Crystal record: LiAlW2O8 (P2)

The starting structure is that of ZnWO4 (P2/c), with Zn replaced by equal parts of Li and Al in one ordered arrangement.

VASP relaxed the cell in PBE, with PBE PAW potentials (Li_sv, O, Al, W_sv), a 520 eV cutoff, Gaussian smearing of 0.02 eV. That geometry also served for the hybrid HSE06@PBE (GPAW). A copy was also relaxed with the machine-learned potential PET-OMAD-S.

Computing times, on virtual CPUs of a shared server
Method | k-points | One run
PBE (VASP) | 5×4×5 | not given
mBJ (VASP) | 5×4×5 | not given
HSE06@PBE (GPAW) | 3×3×3 | 3.9 min on 2 CPUs
PET-OMAD-S | n/a | under 1 s on 1 CPU
One run is the wall time to compute the 12-atom cell from scratch, at fixed geometry with those k-points, plus any analysis of its bands, orbitals and charges, which differs between methods.

The HSE06@PBE k-mesh misses a band edge, which was reached by a step of 0.11 eV along the PBE bands. Spin-orbit coupling is left out of the properties listed below, though the crystal holds W.

Property | Method and value
Band gap (eV) | PBE gives 3.04, HSE06@PBE gives 4.83
Formation energy (eV/atom) | PBE gives −2.354
Volume per atom (Å³) | PBE gives 10.59, PET-OMAD-S gives 10.26
Bulk modulus (GPa) | PET-OMAD-S gives 142

In PBE the gap is indirect; the valence edge is mainly O p; the conduction edge is mainly W d.

At 0 K, PBE finds no imaginary vibration at the zone centre.

{"space_group": "P2 (No. 3)", "abc_angstrom": [4.588, 5.655, 4.899], "angles": [90, 90.26, 90], "sites": [["Li", "1c", 0.5, 0.3229, 0], ["O", "2e", 0.2043, 0.106, 0.1806], ["O", "2e", 0.2401, 0.8766, 0.6756], ["O", "2e", 0.2646, 0.3913, 0.6408], ["O", "2e", 0.2635, 0.6336, 0.1759], ["Al", "1d", 0.5, 0.6552, 0.5], ["W", "1b", 0, 0.1865, 0.5], ["W", "1a", 0, 0.8206, 0]]}